Relaxed structures: TiGeSi2O8

In TiGeSi2O8, every Ti atom was replaced by Zr, Nb, Sn or Hf. Each began in the structure of TiGeSi2O8, and the atoms and the lattice relaxed within its symmetry.

NbGeSi2O8 (Pm), relaxed in PBEsol (VASP):
{"group": "Pm", "cell": {"a": 4.423, "b": 2.781, "c": 8.91, "beta": 90.81}, "sites": [["Ge", "1b", 0.5039, 0.5, 0.7317], ["Nb", "1a", 0.9989, 0, 0.0071], ["O", "1a", 0.3053, 0, 0.6316], ["O", "1a", 0.3065, 0, 0.1755], ["O", "1a", 0.6834, 0, 0.3605], ["O", "1a", 0.7068, 0, 0.8318], ["O", "1b", 0.1835, 0.5, 0.4002], ["O", "1b", 0.2299, 0.5, 0.8904], ["O", "1b", 0.7593, 0.5, 0.1228], ["O", "1b", 0.8283, 0.5, 0.5869], ["Si", "1a", 0.9997, 0, 0.4936], ["Si", "1b", 0.4945, 0.5, 0.268]]}

HfGeSi2O8 (Pm), relaxed in r2SCAN (VASP):
{"group": "Pm", "cell": {"a": 4.375, "b": 2.864, "c": 8.896, "beta": 90.05}, "sites": [["Ge", "1b", 0.5005, 0.5, 0.2708], ["Hf", "1a", 0.9984, 0, 0.993], ["O", "1a", 0.2941, 0, 0.3664], ["O", "1a", 0.3177, 0, 0.8204], ["O", "1a", 0.6916, 0, 0.1732], ["O", "1a", 0.6968, 0, 0.6404], ["O", "1b", 0.1941, 0.5, 0.5968], ["O", "1b", 0.2167, 0.5, 0.107], ["O", "1b", 0.7693, 0.5, 0.879], ["O", "1b", 0.8214, 0.5, 0.4156], ["Si", "1a", 0.0005, 0, 0.5065], ["Si", "1b", 0.4989, 0.5, 0.731]]}

SnGeSi2O8 (Pm), held on the lattice of TiGeSi2O8, relaxed in r2SCAN (VASP):
{"group": "Pm", "cell": {"a": 4.337, "b": 2.787, "c": 8.763, "beta": 90.04}, "sites": [["Ge", "1b", 0.5008, 0.5, 0.731], ["O", "1a", 0.2933, 0, 0.635], ["O", "1a", 0.3167, 0, 0.1784], ["O", "1a", 0.6946, 0, 0.358], ["O", "1a", 0.6967, 0, 0.8278], ["O", "1b", 0.1925, 0.5, 0.4031], ["O", "1b", 0.2234, 0.5, 0.8948], ["O", "1b", 0.7683, 0.5, 0.1192], ["O", "1b", 0.8189, 0.5, 0.5845], ["Si", "1a", 0.9996, 0, 0.4936], ["Si", "1b", 0.4974, 0.5, 0.2677], ["Sn", "1a", 0.9979, 0, 0.007]]}

SnGeSi2O8 (Pm), held on the lattice of TiGeSi2O8, relaxed in PBEsol (VASP):
{"group": "Pm", "cell": {"a": 4.346, "b": 2.788, "c": 8.784, "beta": 90.11}, "sites": [["Ge", "1b", 0.5012, 0.5, 0.7309], ["O", "1a", 0.2924, 0, 0.6357], ["O", "1a", 0.3149, 0, 0.1793], ["O", "1a", 0.6947, 0, 0.3573], ["O", "1a", 0.6991, 0, 0.8266], ["O", "1b", 0.1927, 0.5, 0.4037], ["O", "1b", 0.2265, 0.5, 0.8963], ["O", "1b", 0.7659, 0.5, 0.1181], ["O", "1b", 0.8182, 0.5, 0.5838], ["Si", "1a", 0.9995, 0, 0.4935], ["Si", "1b", 0.4969, 0.5, 0.2678], ["Sn", "1a", 0.998, 0, 0.007]]}
